HgPbO3 (R-3)

The starting structure is a calculated one, made by putting other elements into a structure from the Materials Project or the Crystallography Open Database and relaxing it with the learned potential PET-OMat.

Method
We optimised the atoms and lattice with plane-wave r2SCAN in our DFT code, keeping the symmetry. For comparison we relaxed it with PBEsol (VASP) and the machine-learned potential MACE-MPA-0.

Computing times, on virtual CPUs of a shared AMD EPYC server
Method | k-points | One run
r2SCAN (our DFT code) | 5×5×5 | 31 s on 1 CPU
r2SCAN (VASP) | 5×5×5 | not given
PBEsol (VASP) | 5×5×5 | not given
MS1 (VASP) | 5×5×5 | not given
SCAN (VASP) | 5×5×5 | not given
HSE06 (our DFT code) | 3×3×3 | 31 s on 1 CPU
MACE-MPA-0 | n/a | under 1 s on 1 CPU
One run is the wall time to compute the 10-atom cell from scratch, at fixed geometry with those k-points, plus any analysis of its bands, orbitals and charges, which differs between methods. Semilocal runs correct the energies, forces and stresses of HSE06 (our DFT code) for a coarse k-mesh, and a single run's time leaves them out.

Properties
Property | r2SCAN | PBEsol | MACE-MPA-0
Formation energy (eV/atom) | −0.706 | −0.682 | −0.752
Volume per atom (Å³) | 14.51 | 14.49 | 15.00
Bulk modulus (GPa) | n/a | 105 | 93
Shear modulus (GPa) | n/a | 20 | 14
Debye temperature from elasticity (K) | n/a | 191 | 162
Highest TO phonon at Γ (cm⁻¹) | n/a | 500 | 500

It has no band gap in r2SCAN.

Stability
At 0 K, PBEsol finds no imaginary vibration at the zone centre.

Structure
The crystal is trigonal (R-3). Its primitive cell in POSCAR format:
HgPbO3
1.0
2.8909 1.6691 5.0135
-2.8909 1.6691 5.0135
0 -3.3382 5.0135
O Hg Pb
6 2 2
Direct
0.9652 0.2192 0.5553
0.0348 0.7808 0.4447
0.2192 0.5553 0.9652
0.7808 0.4447 0.0348
0.5553 0.9652 0.2192
0.4447 0.0348 0.7808
0.6236 0.6236 0.6236
0.3764 0.3764 0.3764
0.8493 0.8493 0.8493
0.1507 0.1507 0.1507

Hg has 6 O at 2.26 to 2.60 Å; Pb has 6 O at 2.16 to 2.24 Å.